Relaxed structures: GaAlS2Se

Biaxial strain was applied to GaAlS2Se in the (100) plane. Positive strain is tensile. Indices refer to the conventional cell of the ordered crystal (Cm). The atoms and the rest of the lattice relaxed, so that the only stress is the imposed one.

GaAlS2Se (Cm), relaxed in SG4 (VASP):
{"group": "Cm", "cell": {"a": 12.272, "b": 3.711, "c": 5.399, "beta": 115.01}, "sites": [["Al", "2a", 0.3446, 0.5, 0.8402], ["Ga", "2a", 0.1599, 0, 0.144], ["S", "2a", 0.0011, 0, 0.746], ["S", "2a", 0.3373, 0, 0.0888], ["Se", "2a", 0.1572, 0.5, 0.4309]]}

GaAlS2Se (Cm), relaxed in rVV10 (our DFT code):
{"group": "Cm", "cell": {"a": 12.452, "b": 3.785, "c": 5.455, "beta": 114.91}, "sites": [["Al", "2a", 0.3451, 0.5, 0.8411], ["Ga", "2a", 0.1597, 0, 0.1443], ["S", "2a", 0.0001, 0, 0.7451], ["S", "2a", 0.3375, 0, 0.0864], ["Se", "2a", 0.1575, 0.5, 0.4332]]}

GaAlS2Se (Cm), relaxed in HSE12 (our DFT code):
{"group": "Cm", "cell": {"a": 12.429, "b": 3.75, "c": 5.502, "beta": 115.03}, "sites": [["Al", "2a", 0.344, 0.5, 0.8412], ["Ga", "2a", 0.1602, 0, 0.1466], ["S", "2a", 0.001, 0, 0.7604], ["S", "2a", 0.3313, 0, 0.0735], ["Se", "2a", 0.1635, 0.5, 0.4282]]}

GaAlS2Se (Cm), -0.5% biaxial strain in the (100) plane, relaxed in r2SCAN (our DFT code):
{"group": "Cm", "cell": {"a": 12.437, "b": 3.733, "c": 5.45, "beta": 114.98}, "sites": [["Al", "2a", 0.3447, 0.5, 0.8416], ["Ga", "2a", 0.1596, 0, 0.1444], ["S", "2a", 0.0006, 0, 0.7547], ["S", "2a", 0.333, 0, 0.0795], ["Se", "2a", 0.1621, 0.5, 0.4298]]}

GaAlS2Se (Cm), -0.5% biaxial strain in the (100) plane, relaxed in PBEsol (VASP):
{"group": "Cm", "cell": {"a": 12.3, "b": 3.706, "c": 5.373, "beta": 114.86}, "sites": [["Al", "2a", 0.345, 0.5, 0.8404], ["Ga", "2a", 0.1595, 0, 0.1431], ["S", "2a", 0.001, 0, 0.7439], ["S", "2a", 0.3374, 0, 0.0908], ["Se", "2a", 0.1571, 0.5, 0.4318]]}

GaAlS2Se (Cm), -0.5% biaxial strain in the (100) plane, relaxed in SG4 (VASP):
{"group": "Cm", "cell": {"a": 12.281, "b": 3.693, "c": 5.372, "beta": 114.93}, "sites": [["Al", "2a", 0.345, 0.5, 0.8401], ["Ga", "2a", 0.1596, 0, 0.1429], ["S", "2a", 0.0009, 0, 0.7438], ["S", "2a", 0.3376, 0, 0.0911], ["Se", "2a", 0.1569, 0.5, 0.4321]]}

GaAlS2Se (Cm), -0.5% biaxial strain in the (100) plane, relaxed in rVV10 (our DFT code):
{"group": "Cm", "cell": {"a": 12.466, "b": 3.766, "c": 5.428, "beta": 114.82}, "sites": [["Al", "2a", 0.3455, 0.5, 0.8411], ["Ga", "2a", 0.1594, 0, 0.1431], ["S", "2a", 0.3377, 0, 0.0884], ["S", "2a", 0.4999, 0.5, 0.7431], ["Se", "2a", 0.1575, 0.5, 0.4343]]}

GaAlS2Se (Cm), -0.5% biaxial strain in the (100) plane, relaxed in HSE06 (our DFT code):
{"group": "Cm", "cell": {"a": 12.462, "b": 3.738, "c": 5.493, "beta": 114.96}, "sites": [["Al", "2a", 0.3443, 0.5, 0.8409], ["Ga", "2a", 0.1599, 0, 0.1455], ["S", "2a", 0.0008, 0, 0.7586], ["S", "2a", 0.3318, 0, 0.0754], ["Se", "2a", 0.1632, 0.5, 0.4295]]}

GaAlS2Se (Cm), -0.5% biaxial strain in the (100) plane, relaxed in HSE12 (our DFT code):
{"group": "Cm", "cell": {"a": 12.437, "b": 3.731, "c": 5.475, "beta": 114.94}, "sites": [["Al", "2a", 0.3444, 0.5, 0.8412], ["Ga", "2a", 0.1598, 0, 0.1454], ["S", "2a", 0.0008, 0, 0.7582], ["S", "2a", 0.3317, 0, 0.0757], ["Se", "2a", 0.1632, 0.5, 0.4294]]}

GaAlS2Se (Cm), -0.5% biaxial strain in the (100) plane, relaxed in LDA (CP2K):
{"group": "Cm", "cell": {"a": 12.152, "b": 3.674, "c": 5.29, "beta": 114.84}, "sites": [["Al", "2a", 0.3451, 0.5, 0.8397], ["Ga", "2a", 0.1596, 0, 0.1432], ["S", "2a", 0.0005, 0, 0.7381], ["S", "2a", 0.3397, 0, 0.0955], ["Se", "2a", 0.1551, 0.5, 0.4335]]}

GaAlS2Se (Cm), +0.5% biaxial strain in the (100) plane, relaxed in r2SCAN (our DFT code):
{"group": "Cm", "cell": {"a": 12.419, "b": 3.771, "c": 5.505, "beta": 115.17}, "sites": [["Al", "2a", 0.3439, 0.5, 0.8416], ["Ga", "2a", 0.1604, 0, 0.1467], ["S", "2a", 0.0009, 0, 0.7589], ["S", "2a", 0.3323, 0, 0.0753], ["Se", "2a", 0.1626, 0.5, 0.4275]]}

GaAlS2Se (Cm), +0.5% biaxial strain in the (100) plane, relaxed in PBEsol (VASP):
{"group": "Cm", "cell": {"a": 12.281, "b": 3.743, "c": 5.427, "beta": 115.03}, "sites": [["Al", "2a", 0.3442, 0.5, 0.8405], ["Ga", "2a", 0.1601, 0, 0.1454], ["S", "2a", 0.0014, 0, 0.7483], ["S", "2a", 0.3367, 0, 0.0863], ["Se", "2a", 0.1576, 0.5, 0.4295]]}

GaAlS2Se (Cm), +0.5% biaxial strain in the (100) plane, relaxed in SG4 (VASP):
{"group": "Cm", "cell": {"a": 12.266, "b": 3.73, "c": 5.426, "beta": 115.09}, "sites": [["Al", "2a", 0.3442, 0.5, 0.8403], ["Ga", "2a", 0.1602, 0, 0.1452], ["S", "2a", 0.0013, 0, 0.7483], ["S", "2a", 0.3368, 0, 0.0864], ["Se", "2a", 0.1575, 0.5, 0.4298]]}

GaAlS2Se (Cm), +0.5% biaxial strain in the (100) plane, relaxed in rVV10 (our DFT code):
{"group": "Cm", "cell": {"a": 12.439, "b": 3.804, "c": 5.483, "beta": 115.0}, "sites": [["Al", "2a", 0.3448, 0.5, 0.841], ["Ga", "2a", 0.1601, 0, 0.1455], ["S", "2a", 0.0003, 0, 0.7471], ["S", "2a", 0.3372, 0, 0.0844], ["Se", "2a", 0.1576, 0.5, 0.432]]}

GaAlS2Se (Cm), +0.5% biaxial strain in the (100) plane, relaxed in HSE06 (our DFT code):
{"group": "Cm", "cell": {"a": 12.449, "b": 3.775, "c": 5.548, "beta": 115.15}, "sites": [["Al", "2a", 0.3436, 0.5, 0.841], ["Ga", "2a", 0.1606, 0, 0.1477], ["S", "2a", 0.0011, 0, 0.7631], ["S", "2a", 0.3309, 0, 0.071], ["Se", "2a", 0.1638, 0.5, 0.4272]]}

GaAlS2Se (Cm), +0.5% biaxial strain in the (100) plane, relaxed in HSE12 (our DFT code):
{"group": "Cm", "cell": {"a": 12.423, "b": 3.769, "c": 5.53, "beta": 115.13}, "sites": [["Al", "2a", 0.3436, 0.5, 0.8413], ["Ga", "2a", 0.1606, 0, 0.1477], ["S", "2a", 0.0011, 0, 0.7628], ["S", "2a", 0.3308, 0, 0.0712], ["Se", "2a", 0.1638, 0.5, 0.427]]}

GaAlS2Se (Cm), +0.5% biaxial strain in the (100) plane, relaxed in LDA (CP2K):
{"group": "Cm", "cell": {"a": 12.129, "b": 3.711, "c": 5.343, "beta": 115.0}, "sites": [["Al", "2a", 0.3444, 0.5, 0.8397], ["Ga", "2a", 0.1602, 0, 0.1456], ["S", "2a", 0.0009, 0, 0.7423], ["S", "2a", 0.339, 0, 0.0912], ["Se", "2a", 0.1554, 0.5, 0.4312]]}

GaAlS2Se (Cm), +1% biaxial strain in the (100) plane, relaxed in r2SCAN (our DFT code):
{"group": "Cm", "cell": {"a": 12.411, "b": 3.789, "c": 5.533, "beta": 115.27}, "sites": [["Al", "2a", 0.3435, 0.5, 0.8416], ["Ga", "2a", 0.1607, 0, 0.1478], ["S", "2a", 0.001, 0, 0.7611], ["S", "2a", 0.3318, 0, 0.0732], ["Se", "2a", 0.1629, 0.5, 0.4264]]}

GaAlS2Se (Cm), +1% biaxial strain in the (100) plane, relaxed in PBEsol (VASP):
{"group": "Cm", "cell": {"a": 12.273, "b": 3.762, "c": 5.454, "beta": 115.11}, "sites": [["Al", "2a", 0.3438, 0.5, 0.8405], ["Ga", "2a", 0.1605, 0, 0.1466], ["S", "2a", 0.0016, 0, 0.7506], ["S", "2a", 0.3363, 0, 0.084], ["Se", "2a", 0.1579, 0.5, 0.4283]]}

GaAlS2Se (Cm), +1% biaxial strain in the (100) plane, relaxed in SG4 (VASP):
{"group": "Cm", "cell": {"a": 12.259, "b": 3.749, "c": 5.453, "beta": 115.17}, "sites": [["Al", "2a", 0.3439, 0.5, 0.8403], ["Ga", "2a", 0.1606, 0, 0.1463], ["S", "2a", 0.0014, 0, 0.7507], ["S", "2a", 0.3364, 0, 0.0841], ["Se", "2a", 0.1578, 0.5, 0.4286]]}

GaAlS2Se (Cm), +1% biaxial strain in the (100) plane, relaxed in rVV10 (our DFT code):
{"group": "Cm", "cell": {"a": 12.427, "b": 3.823, "c": 5.51, "beta": 115.09}, "sites": [["Al", "2a", 0.3444, 0.5, 0.8409], ["Ga", "2a", 0.1605, 0, 0.1466], ["S", "2a", 0.0005, 0, 0.7492], ["S", "2a", 0.3369, 0, 0.0823], ["Se", "2a", 0.1578, 0.5, 0.4309]]}

GaAlS2Se (Cm), +1% biaxial strain in the (100) plane, relaxed in HSE06 (our DFT code):
{"group": "Cm", "cell": {"a": 12.443, "b": 3.794, "c": 5.576, "beta": 115.25}, "sites": [["Al", "2a", 0.3431, 0.5, 0.841], ["Ga", "2a", 0.161, 0, 0.1488], ["S", "2a", 0.0012, 0, 0.7654], ["S", "2a", 0.3304, 0, 0.0687], ["Se", "2a", 0.1642, 0.5, 0.426]]}

GaAlS2Se (Cm), +1% biaxial strain in the (100) plane, relaxed in HSE12 (our DFT code):
{"group": "Cm", "cell": {"a": 12.417, "b": 3.788, "c": 5.558, "beta": 115.22}, "sites": [["Al", "2a", 0.3432, 0.5, 0.8413], ["Ga", "2a", 0.161, 0, 0.1488], ["S", "2a", 0.0012, 0, 0.7651], ["S", "2a", 0.3303, 0, 0.069], ["Se", "2a", 0.1642, 0.5, 0.4259]]}

GaAlS2Se (Cm), +1% biaxial strain in the (100) plane, relaxed in LDA (CP2K):
{"group": "Cm", "cell": {"a": 12.119, "b": 3.729, "c": 5.369, "beta": 115.07}, "sites": [["Al", "2a", 0.344, 0.5, 0.8397], ["Ga", "2a", 0.1605, 0, 0.1468], ["S", "2a", 0.0012, 0, 0.7446], ["S", "2a", 0.3387, 0, 0.0889], ["Se", "2a", 0.1556, 0.5, 0.43]]}

GaAlS2Se (Cm), +1% biaxial strain in the (100) plane, other dimensions held, relaxed in r2SCAN (our DFT code):
{"group": "Cm", "cell": {"a": 12.449, "b": 3.789, "c": 5.533, "beta": 115.3}, "sites": [["Al", "2a", 0.3437, 0.5, 0.8419], ["Ga", "2a", 0.1607, 0, 0.1473], ["S", "2a", 0.0008, 0, 0.7615], ["S", "2a", 0.3315, 0, 0.0728], ["Se", "2a", 0.1634, 0.5, 0.4264]]}

GaAlS2Se (Cm), +1% biaxial strain in the (100) plane, other dimensions held, relaxed in PBEsol (VASP):
{"group": "Cm", "cell": {"a": 12.312, "b": 3.762, "c": 5.454, "beta": 115.17}, "sites": [["Al", "2a", 0.344, 0.5, 0.8408], ["Ga", "2a", 0.1605, 0, 0.1461], ["S", "2a", 0.0013, 0, 0.7509], ["S", "2a", 0.3359, 0, 0.0838], ["Se", "2a", 0.1584, 0.5, 0.4284]]}

GaAlS2Se (Cm), +1% biaxial strain in the (100) plane, other dimensions held, relaxed in SG4 (VASP):
{"group": "Cm", "cell": {"a": 12.294, "b": 3.749, "c": 5.453, "beta": 115.23}, "sites": [["Al", "2a", 0.344, 0.5, 0.8406], ["Ga", "2a", 0.1606, 0, 0.1459], ["S", "2a", 0.0012, 0, 0.7509], ["S", "2a", 0.336, 0, 0.0839], ["Se", "2a", 0.1582, 0.5, 0.4286]]}

GaAlS2Se (Cm), +1% biaxial strain in the (100) plane, other dimensions held, relaxed in rVV10 (our DFT code):
{"group": "Cm", "cell": {"a": 12.474, "b": 3.823, "c": 5.51, "beta": 115.13}, "sites": [["Al", "2a", 0.3446, 0.5, 0.8413], ["Ga", "2a", 0.1604, 0, 0.146], ["S", "2a", 0.0002, 0, 0.7495], ["S", "2a", 0.3365, 0, 0.0821], ["Se", "2a", 0.1583, 0.5, 0.431]]}

GaAlS2Se (Cm), +1% biaxial strain in the (100) plane, other dimensions held, relaxed in HSE06 (our DFT code):
{"group": "Cm", "cell": {"a": 12.479, "b": 3.794, "c": 5.576, "beta": 115.27}, "sites": [["Al", "2a", 0.3433, 0.5, 0.8413], ["Ga", "2a", 0.161, 0, 0.1484], ["S", "2a", 0.0011, 0, 0.7658], ["S", "2a", 0.33, 0, 0.0684], ["Se", "2a", 0.1646, 0.5, 0.4261]]}

GaAlS2Se (Cm), +1% biaxial strain in the (100) plane, other dimensions held, relaxed in HSE12 (our DFT code):
{"group": "Cm", "cell": {"a": 12.453, "b": 3.788, "c": 5.558, "beta": 115.25}, "sites": [["Al", "2a", 0.3434, 0.5, 0.8416], ["Ga", "2a", 0.1609, 0, 0.1484], ["S", "2a", 0.001, 0, 0.7654], ["S", "2a", 0.33, 0, 0.0686], ["Se", "2a", 0.1647, 0.5, 0.426]]}

GaAlS2Se (Cm), +1% biaxial strain in the (100) plane, other dimensions held, relaxed in LDA (CP2K):
{"group": "Cm", "cell": {"a": 12.162, "b": 3.729, "c": 5.369, "beta": 115.14}, "sites": [["Al", "2a", 0.3443, 0.5, 0.8401], ["Ga", "2a", 0.1605, 0, 0.1463], ["S", "2a", 0.0008, 0, 0.7448], ["S", "2a", 0.3383, 0, 0.0888], ["Se", "2a", 0.1561, 0.5, 0.4301]]}
